Relaxed structures: K2YBiS4

A uniaxial stress strained K2YBiS4 along [100]. Positive strain is tensile. Indices refer to the conventional cell of the ordered crystal (P2/m). On the hexagonal axes of the simpler crystal in which Y and Bi aren't told apart, [100] is of the type <10-10>. The atoms and the rest of the lattice relaxed, so that the only stress is the imposed one.

K2YBiS4 (P2/m), relaxed in HSE06 (our DFT code):
{"group": "P2/m", "cell": {"a": 7.098, "b": 4.076, "c": 7.712, "beta": 107.66}, "sites": [["Bi", "1g", 0.5, 0, 0.5], ["K", "1a", 0, 0, 0], ["K", "1e", 0.5, 0.5, 0], ["S", "2m", 0.2282, 0, 0.7029], ["S", "2n", 0.2572, 0.5, 0.293], ["Y", "1f", 0, 0.5, 0.5]]}

K2YBiS4 (P2/m), relaxed in r2SCAN+D3(BJ) (our DFT code):
{"group": "P2/m", "cell": {"a": 7.072, "b": 4.057, "c": 7.631, "beta": 107.75}, "sites": [["Bi", "1g", 0.5, 0, 0.5], ["K", "1a", 0, 0, 0], ["K", "1e", 0.5, 0.5, 0], ["S", "2m", 0.2288, 0, 0.7063], ["S", "2n", 0.2556, 0.5, 0.2892], ["Y", "1f", 0, 0.5, 0.5]]}

K2YBiS4 (P2/m), relaxed in LDA (SIESTA):
{"group": "P2/m", "cell": {"a": 6.999, "b": 4.012, "c": 7.512, "beta": 107.83}, "sites": [["Bi", "1g", 0.5, 0, 0.5], ["K", "1a", 0, 0, 0], ["K", "1e", 0.5, 0.5, 0], ["S", "2m", 0.2266, 0, 0.7084], ["S", "2n", 0.2513, 0.5, 0.2853], ["Y", "1f", 0, 0.5, 0.5]]}

K2YBiS4 (P2/m), +0.75% uniaxial strain along [100], relaxed in HSE06 (our DFT code):
{"group": "P2/m", "cell": {"a": 7.151, "b": 4.069, "c": 7.697, "beta": 107.66}, "sites": [["Bi", "1g", 0.5, 0, 0.5], ["K", "1a", 0, 0, 0], ["K", "1e", 0.5, 0.5, 0], ["S", "2m", 0.2282, 0, 0.7026], ["S", "2n", 0.2573, 0.5, 0.2933], ["Y", "1f", 0, 0.5, 0.5]]}

K2YBiS4 (P2/m), +0.75% uniaxial strain along [100], relaxed in PBEsol (our DFT code):
{"group": "P2/m", "cell": {"a": 7.097, "b": 4.032, "c": 7.602, "beta": 107.68}, "sites": [["Bi", "1g", 0.5, 0, 0.5], ["K", "1a", 0, 0, 0], ["K", "1e", 0.5, 0.5, 0], ["S", "2m", 0.2279, 0, 0.7047], ["S", "2n", 0.2552, 0.5, 0.2904], ["Y", "1f", 0, 0.5, 0.5]]}

K2YBiS4 (P2/m), +0.75% uniaxial strain along [100], relaxed in r2SCAN (our DFT code):
{"group": "P2/m", "cell": {"a": 7.165, "b": 4.075, "c": 7.677, "beta": 107.71}, "sites": [["Bi", "1g", 0.5, 0, 0.5], ["K", "1a", 0, 0, 0], ["K", "1e", 0.5, 0.5, 0], ["S", "2m", 0.2282, 0, 0.7043], ["S", "2n", 0.2563, 0.5, 0.2913], ["Y", "1f", 0, 0.5, 0.5]]}

K2YBiS4 (P2/m), +0.75% uniaxial strain along [100], relaxed in r2SCAN+D3(BJ) (our DFT code):
{"group": "P2/m", "cell": {"a": 7.125, "b": 4.05, "c": 7.613, "beta": 107.73}, "sites": [["Bi", "1g", 0.5, 0, 0.5], ["K", "1a", 0, 0, 0], ["K", "1e", 0.5, 0.5, 0], ["S", "2m", 0.2288, 0, 0.7061], ["S", "2n", 0.2557, 0.5, 0.2894], ["Y", "1f", 0, 0.5, 0.5]]}

K2YBiS4 (P2/m), +0.75% uniaxial strain along [100], relaxed in HISS+SOC (our DFT code):
{"group": "P2/m", "cell": {"a": 7.138, "b": 4.058, "c": 7.675, "beta": 107.66}, "sites": [["Bi", "1g", 0.5, 0, 0.5], ["K", "1a", 0, 0, 0], ["K", "1e", 0.5, 0.5, 0], ["S", "2m", 0.2284, 0, 0.7026], ["S", "2n", 0.2574, 0.5, 0.2933], ["Y", "1f", 0, 0.5, 0.5]]}

K2YBiS4 (P2/m), +1.5% uniaxial strain along [100], relaxed in HSE06 (our DFT code):
{"group": "P2/m", "cell": {"a": 7.204, "b": 4.062, "c": 7.682, "beta": 107.68}, "sites": [["Bi", "1g", 0.5, 0, 0.5], ["K", "1a", 0, 0, 0], ["K", "1e", 0.5, 0.5, 0], ["S", "2m", 0.2282, 0, 0.7023], ["S", "2n", 0.2573, 0.5, 0.2936], ["Y", "1f", 0, 0.5, 0.5]]}

K2YBiS4 (P2/m), +1.5% uniaxial strain along [100], relaxed in PBEsol (our DFT code):
{"group": "P2/m", "cell": {"a": 7.15, "b": 4.025, "c": 7.585, "beta": 107.68}, "sites": [["Bi", "1g", 0.5, 0, 0.5], ["K", "1a", 0, 0, 0], ["K", "1e", 0.5, 0.5, 0], ["S", "2m", 0.2279, 0, 0.7044], ["S", "2n", 0.2553, 0.5, 0.2907], ["Y", "1f", 0, 0.5, 0.5]]}

K2YBiS4 (P2/m), +1.5% uniaxial strain along [100], relaxed in r2SCAN (our DFT code):
{"group": "P2/m", "cell": {"a": 7.218, "b": 4.068, "c": 7.66, "beta": 107.72}, "sites": [["Bi", "1g", 0.5, 0, 0.5], ["K", "1a", 0, 0, 0], ["K", "1e", 0.5, 0.5, 0], ["S", "2m", 0.2282, 0, 0.704], ["S", "2n", 0.2563, 0.5, 0.2915], ["Y", "1f", 0, 0.5, 0.5]]}

K2YBiS4 (P2/m), +1.5% uniaxial strain along [100], relaxed in r2SCAN+D3(BJ) (our DFT code):
{"group": "P2/m", "cell": {"a": 7.178, "b": 4.043, "c": 7.595, "beta": 107.73}, "sites": [["Bi", "1g", 0.5, 0, 0.5], ["K", "1a", 0, 0, 0], ["K", "1e", 0.5, 0.5, 0], ["S", "2m", 0.2288, 0, 0.7059], ["S", "2n", 0.2558, 0.5, 0.2896], ["Y", "1f", 0, 0.5, 0.5]]}

K2YBiS4 (P2/m), +1.5% uniaxial strain along [100], relaxed in HISS+SOC (our DFT code):
{"group": "P2/m", "cell": {"a": 7.191, "b": 4.051, "c": 7.659, "beta": 107.67}, "sites": [["Bi", "1g", 0.5, 0, 0.5], ["K", "1a", 0, 0, 0], ["K", "1e", 0.5, 0.5, 0], ["S", "2m", 0.2284, 0, 0.7024], ["S", "2n", 0.2575, 0.5, 0.2936], ["Y", "1f", 0, 0.5, 0.5]]}

K2YBiS4 (P2/m), +2.25% uniaxial strain along [100], relaxed in HSE06 (our DFT code):
{"group": "P2/m", "cell": {"a": 7.258, "b": 4.055, "c": 7.667, "beta": 107.71}, "sites": [["Bi", "1g", 0.5, 0, 0.5], ["K", "1a", 0, 0, 0], ["K", "1e", 0.5, 0.5, 0], ["S", "2m", 0.2283, 0, 0.702], ["S", "2n", 0.2574, 0.5, 0.2938], ["Y", "1f", 0, 0.5, 0.5]]}

K2YBiS4 (P2/m), +2.25% uniaxial strain along [100], relaxed in PBEsol (our DFT code):
{"group": "P2/m", "cell": {"a": 7.203, "b": 4.019, "c": 7.569, "beta": 107.69}, "sites": [["Bi", "1g", 0.5, 0, 0.5], ["K", "1a", 0, 0, 0], ["K", "1e", 0.5, 0.5, 0], ["S", "2m", 0.2279, 0, 0.7042], ["S", "2n", 0.2554, 0.5, 0.291], ["Y", "1f", 0, 0.5, 0.5]]}

K2YBiS4 (P2/m), +2.25% uniaxial strain along [100], relaxed in r2SCAN (our DFT code):
{"group": "P2/m", "cell": {"a": 7.272, "b": 4.061, "c": 7.645, "beta": 107.75}, "sites": [["Bi", "1g", 0.5, 0, 0.5], ["K", "1a", 0, 0, 0], ["K", "1e", 0.5, 0.5, 0], ["S", "2m", 0.2282, 0, 0.7038], ["S", "2n", 0.2564, 0.5, 0.2918], ["Y", "1f", 0, 0.5, 0.5]]}

K2YBiS4 (P2/m), +2.25% uniaxial strain along [100], relaxed in r2SCAN+D3(BJ) (our DFT code):
{"group": "P2/m", "cell": {"a": 7.231, "b": 4.037, "c": 7.578, "beta": 107.75}, "sites": [["Bi", "1g", 0.5, 0, 0.5], ["K", "1a", 0, 0, 0], ["K", "1e", 0.5, 0.5, 0], ["S", "2m", 0.2288, 0, 0.7056], ["S", "2n", 0.2559, 0.5, 0.2899], ["Y", "1f", 0, 0.5, 0.5]]}

K2YBiS4 (P2/m), +2.25% uniaxial strain along [100], relaxed in HISS+SOC (our DFT code):
{"group": "P2/m", "cell": {"a": 7.244, "b": 4.045, "c": 7.645, "beta": 107.7}, "sites": [["Bi", "1g", 0.5, 0, 0.5], ["K", "1a", 0, 0, 0], ["K", "1e", 0.5, 0.5, 0], ["S", "2m", 0.2284, 0, 0.7021], ["S", "2n", 0.2575, 0.5, 0.2939], ["Y", "1f", 0, 0.5, 0.5]]}

K2YBiS4 (P2/m), +2.25% uniaxial strain along [100], relaxed in LDA (SIESTA):
{"group": "P2/m", "cell": {"a": 7.157, "b": 3.992, "c": 7.456, "beta": 107.8}, "sites": [["Bi", "1g", 0.5, 0, 0.5], ["K", "1a", 0, 0, 0], ["K", "1e", 0.5, 0.5, 0], ["S", "2m", 0.2268, 0, 0.7078], ["S", "2n", 0.2515, 0.5, 0.2862], ["Y", "1f", 0, 0.5, 0.5]]}

K2YBiS4 (P2/m), +2.25% uniaxial strain along [100], other dimensions held, relaxed in HSE06 (our DFT code):
{"group": "P2/m", "cell": {"a": 7.258, "b": 4.076, "c": 7.728, "beta": 108.03}, "sites": [["Bi", "1g", 0.5, 0, 0.5], ["K", "1a", 0, 0, 0], ["K", "1e", 0.5, 0.5, 0], ["S", "2m", 0.2288, 0, 0.701], ["S", "2n", 0.2568, 0.5, 0.295], ["Y", "1f", 0, 0.5, 0.5]]}

K2YBiS4 (P2/m), +2.25% uniaxial strain along [100], other dimensions held, relaxed in PBEsol (our DFT code):
{"group": "P2/m", "cell": {"a": 7.203, "b": 4.039, "c": 7.636, "beta": 108.07}, "sites": [["Bi", "1g", 0.5, 0, 0.5], ["K", "1a", 0, 0, 0], ["K", "1e", 0.5, 0.5, 0], ["S", "2m", 0.2286, 0, 0.703], ["S", "2n", 0.2546, 0.5, 0.2922], ["Y", "1f", 0, 0.5, 0.5]]}

K2YBiS4 (P2/m), +2.25% uniaxial strain along [100], other dimensions held, relaxed in r2SCAN (our DFT code):
{"group": "P2/m", "cell": {"a": 7.272, "b": 4.082, "c": 7.71, "beta": 108.09}, "sites": [["Bi", "1g", 0.5, 0, 0.5], ["K", "1a", 0, 0, 0], ["K", "1e", 0.5, 0.5, 0], ["S", "2m", 0.2287, 0, 0.7027], ["S", "2n", 0.2557, 0.5, 0.293], ["Y", "1f", 0, 0.5, 0.5]]}

K2YBiS4 (P2/m), +2.25% uniaxial strain along [100], other dimensions held, relaxed in r2SCAN+D3(BJ) (our DFT code):
{"group": "P2/m", "cell": {"a": 7.231, "b": 4.058, "c": 7.647, "beta": 108.12}, "sites": [["Bi", "1g", 0.5, 0, 0.5], ["K", "1a", 0, 0, 0], ["K", "1e", 0.5, 0.5, 0], ["S", "2m", 0.2294, 0, 0.7045], ["S", "2n", 0.2551, 0.5, 0.2911], ["Y", "1f", 0, 0.5, 0.5]]}

K2YBiS4 (P2/m), +2.25% uniaxial strain along [100], other dimensions held, relaxed in HISS+SOC (our DFT code):
{"group": "P2/m", "cell": {"a": 7.244, "b": 4.066, "c": 7.706, "beta": 108.03}, "sites": [["Bi", "1g", 0.5, 0, 0.5], ["K", "1a", 0, 0, 0], ["K", "1e", 0.5, 0.5, 0], ["S", "2m", 0.2289, 0, 0.701], ["S", "2n", 0.2569, 0.5, 0.295], ["Y", "1f", 0, 0.5, 0.5]]}
